Relaxed structures: Zn2SeS

In Zn2SeS, one S atom in 8 was replaced by P, As or I. All runs used one cell of 32 atoms, in which the atoms and the lattice relaxed.

P substituting for S in Zn2SeS (P-4m2), 1 in 8, relaxed in r2SCAN (VASP):
{"group": "I-42m", "cell": {"a": 11.055, "c": 11.046}, "sites": [["P", "2a", 0, 0, 0], ["S", "2b", 0, 0, 0.5], ["S", "4c", 0, 0.5, 0], ["S", "8i", 0.2487, 0.2487, 0.5005], ["Se", "16j", 0.0009, 0.2503, 0.25], ["Zn", "8i", 0.1232, 0.1232, 0.1143], ["Zn", "8i", 0.1244, 0.1244, 0.6196], ["Zn", "16j", 0.1248, 0.3743, 0.8818]]}

P substituting for S in Zn2SeS (P-4m2), 1 in 8, relaxed in PBE (Quantum ESPRESSO):
{"group": "I-42m", "cell": {"a": 11.165, "c": 11.166}, "sites": [["P", "2a", 0, 0, 0], ["S", "2b", 0, 0, 0.5], ["S", "4c", 0, 0.5, 0], ["S", "8i", 0.2488, 0.2488, 0.5007], ["Se", "16j", 0.0009, 0.2503, 0.25], ["Zn", "8i", 0.123, 0.123, 0.1142], ["Zn", "8i", 0.1243, 0.1243, 0.6196], ["Zn", "16j", 0.1249, 0.3742, 0.8819]]}

As substituting for S in Zn2SeS (P-4m2), 1 in 8, relaxed in r2SCAN (VASP):
{"group": "I-42m", "cell": {"a": 11.087, "c": 11.064}, "sites": [["As", "2a", 0, 0, 0], ["S", "2b", 0, 0, 0.5], ["S", "4c", 0, 0.5, 0], ["S", "8i", 0.2472, 0.2472, 0.5001], ["Se", "16j", 0.0004, 0.2511, 0.2504], ["Zn", "8i", 0.1236, 0.1236, 0.6199], ["Zn", "8i", 0.1279, 0.1279, 0.1177], ["Zn", "16j", 0.1247, 0.3747, 0.8821]]}

I substituting for S in Zn2SeS (P-4m2), 1 in 8, relaxed in r2SCAN (VASP):
{"group": "I-42m", "cell": {"a": 11.231, "c": 11.193}, "sites": [["I", "2a", 0, 0, 0], ["S", "2b", 0, 0, 0.5], ["S", "4c", 0, 0.5, 0], ["S", "8i", 0.2456, 0.2456, 0.4987], ["Se", "16j", 0.0015, 0.2533, 0.7474], ["Zn", "8i", 0.1224, 0.1224, 0.618], ["Zn", "8i", 0.1474, 0.1474, 0.1388], ["Zn", "16j", 0.1234, 0.3763, 0.884]]}

I substituting for S in Zn2SeS (P-4m2), 1 in 8, relaxed in PBE (Quantum ESPRESSO):
{"group": "I-42m", "cell": {"a": 11.349, "c": 11.318}, "sites": [["I", "2a", 0, 0, 0], ["S", "2b", 0, 0, 0.5], ["S", "4c", 0, 0.5, 0], ["S", "8i", 0.2455, 0.2455, 0.499], ["Se", "16j", 0.0013, 0.2533, 0.7475], ["Zn", "8i", 0.1221, 0.1221, 0.6182], ["Zn", "8i", 0.1472, 0.1472, 0.1383], ["Zn", "16j", 0.1234, 0.3764, 0.884]]}
